Crystal record: Mn5Sn3 (Im-3m)

This crystal was derived from Mn5Si3 (Im-3m) by replacing Si by Sn.

How was it computed?
The geometry is from PBEsol (our DFT code, 420 eV cutoff) under symmetry constraints. Values from the hybrid HSE06 (our DFT code) and the machine-learned potential MACE-MPA-0 follow a separate relaxation.

Computing times, on virtual CPUs of a shared AMD EPYC server
Method | k-points | One run
PBEsol (our DFT code) | 10×10×10 | 56 s on 1 CPU
r2SCAN (VASP) | 10×10×10 | not given
HSE06 (our DFT code) | 8×8×8 | 2.4 min on 16 CPUs
MACE-MPA-0 | n/a | 1.6 s on 1 CPU
PBEsol+DMFT (w2dynamics) | 12×12×12 | not given
One run is the wall time to compute the 8-atom cell from scratch, at fixed geometry with those k-points, plus any analysis of its bands, orbitals and charges, which differs between methods. DMFT's k-points and times are for primitive cells, which can have fewer atoms, and one run covers its bands and all the iterations of its loop.

A machine-learned potential finds that this structure, once disturbed, distorts and gains at least 51 meV per atom. The formation energy's elemental references include antiferromagnetic fcc Mn. HSE06 tends to make a metal's bands too wide and its moments too large, so a GGA is often nearer to measurement. The density of states is a broadened average over interpolated bands, and can be 20% or more from the value at the Fermi level itself. Bulk Mn5Sn3 was computed with parallel spins. At its relaxed geometry under PBEsol, the lower of two antiparallel starts ends about 40 meV per magnetic atom lower, so the moment, gap and stability given are not the ground state's.

Where are the atoms?
data_Mn5Sn3
_symmetry_space_group_name_H-M 'Im-3m'
_symmetry_Int_Tables_number 229
_cell_length_a 6.258
_cell_length_b 6.258
_cell_length_c 6.258
_cell_angle_alpha 90
_cell_angle_beta 90
_cell_angle_gamma 90
loop_
_atom_site_label
_atom_site_fract_x
_atom_site_fract_y
_atom_site_fract_z
Sn1 0 0 0.5
Mn1 0 0 0
Mn2 0.25 0.25 0.25

What is known of its stability?
At 0 K, PBEsol finds it unstable against strain. In PBEsol it is unstable against its elements.

What does the calculation predict?
Property | PBEsol | HSE06 | MACE-MPA-0
Formation energy (eV/atom) | 0.295 | n/a | 0.188
Spin moment per atom (μB) | 1.71 | 2.67 | n/a
Volume per atom (Å³) | 15.31 | n/a | 16.46
Density of states at E_F (states/eV per atom) | 1.01 | 0.65 | n/a

It has no band gap in PBEsol, and the states at the Fermi level are mainly Mn d. It has none in HSE06 either. All-electron LDA (VWN) in the program FLEUR disagrees on the density of states at E_F, giving 1.38 states/eV per atom. Dynamical mean-field theory (PBEsol+DMFT in w2dynamics; U = 6 eV and J = 0.76 eV on Mn d) describes the paramagnet at 600 K. Such results depend on U and J. The paramagnet is a bad metal, in which d electrons of Mn scatter too strongly to form quasiparticles, so it has no mass enhancement. It has unscreened d moments of up to 3.5 μB.